Relaxed structures: In4GaP3As2

In In4GaP3As2, a fraction x of the Ga atoms was replaced by Al. Every composition used one cell of 20 atoms with 2 of these sites, and the atoms and the lattice relaxed.

In4GaP3As2 (P1), relaxed in PBE (VASP):
20
Lattice="-6.9958 -2.106 0.002 -0.0035 -8.4123 0.0015 1.9065 2.1023 8.9825" pbc="T T T"
In -6.963 -6.312 0.086
In -6.961 -2.106 0.085
P -4.404 -6.312 0.431
P -4.402 -2.106 0.43
In -3.757 -8.414 1.774
In -3.756 -4.208 1.773
P -1.231 -4.208 2.351
P -1.229 -0.002 2.35
Ga -0.693 -6.31 3.526
Ga -0.691 -2.104 3.525
As -5.246 -8.416 3.99
As -5.244 -4.21 3.989
In -4.54 -6.312 5.429
In -4.539 -2.106 5.429
As -1.889 -6.31 5.711
As -1.887 -2.104 5.71
In -1.222 -4.207 7.176
In -1.22 -0.001 7.176
P 1.294 -4.207 7.722
P 1.296 -0.001 7.721

In4GaP3As2 (P1), relaxed in PBE+D3(BJ) (CP2K):
20
Lattice="-6.9387 -2.0875 0.0018 -0.0038 -8.3374 0.0016 1.8912 2.0835 8.9082" pbc="T T T"
In -6.9 -6.256 0.09
In -6.899 -2.087 0.09
P -4.362 -6.256 0.425
P -4.36 -2.087 0.424
In -3.724 -8.34 1.764
In -3.722 -4.171 1.763
P -1.219 -4.17 2.336
P -1.217 -0.002 2.335
Ga -0.701 -6.254 3.496
Ga -0.699 -2.085 3.496
As -5.212 -8.341 3.953
As -5.21 -4.173 3.952
In -4.505 -6.257 5.381
In -4.503 -2.088 5.38
As -1.876 -6.254 5.663
As -1.875 -2.085 5.662
In -1.206 -4.169 7.113
In -1.204 0 7.112
P 1.289 -4.17 7.66
P 1.291 -0.001 7.659

In8AlGaP6As4 (P1), relaxed in PBE+D3(BJ) (CP2K):
20
Lattice="-6.9348 -2.0861 0.0033 -0.0033 -8.3335 0.001 1.888 2.0831 8.8986" pbc="T T T"
In -6.9 -6.25 0.089
In -6.897 -2.081 0.099
P -4.361 -6.251 0.424
P -4.357 -2.081 0.427
In -3.715 -8.331 1.765
In -3.722 -4.167 1.761
P -1.217 -4.188 2.338
P -1.21 -0.005 2.349
Al -0.689 -6.259 3.486
Ga -0.699 -2.109 3.494
As -5.216 -8.332 3.945
As -5.208 -4.169 3.951
In -4.497 -6.252 5.376
In -4.508 -2.08 5.376
As -1.867 -6.247 5.638
As -1.881 -2.081 5.657
In -1.211 -4.167 7.102
In -1.211 0.009 7.102
P 1.284 -4.166 7.65
P 1.284 0.006 7.654

In4AlP3As2 (P1), relaxed in PBE (VASP):
20
Lattice="-6.9899 -2.1032 0.0051 -0.0027 -8.404 0.0013 1.9007 2.1002 8.966" pbc="T T T"
In -6.956 -6.305 0.093
In -6.955 -2.103 0.092
P -4.396 -6.305 0.433
P -4.395 -2.103 0.432
In -3.751 -8.406 1.778
In -3.75 -4.204 1.777
P -1.222 -4.203 2.365
P -1.221 -0.001 2.364
Al -0.696 -6.304 3.514
Al -0.695 -2.102 3.513
As -5.255 -8.407 3.982
As -5.253 -4.205 3.982
In -4.538 -6.305 5.419
In -4.536 -2.103 5.419
As -1.887 -6.304 5.69
As -1.885 -2.102 5.689
In -1.226 -4.203 7.16
In -1.225 -0.001 7.159
P 1.29 -4.203 7.708
P 1.291 -0.001 7.707

In4AlP3As2 (P1), relaxed in PBE+D3(BJ) (CP2K):
20
Lattice="-6.9313 -2.0848 0.0056 -0.0027 -8.3299 0.0014 1.884 2.0816 8.888" pbc="T T T"
In -6.897 -6.25 0.099
In -6.896 -2.085 0.098
P -4.357 -6.25 0.427
P -4.355 -2.085 0.426
In -3.715 -8.332 1.765
In -3.714 -4.167 1.764
P -1.21 -4.166 2.353
P -1.208 -0.001 2.352
Al -0.691 -6.248 3.484
Al -0.69 -2.083 3.483
As -5.215 -8.333 3.945
As -5.214 -4.168 3.944
In -4.503 -6.25 5.372
In -4.501 -2.085 5.371
As -1.874 -6.248 5.634
As -1.873 -2.083 5.633
In -1.217 -4.165 7.091
In -1.216 0 7.091
P 1.278 -4.166 7.644
P 1.28 -0.001 7.643
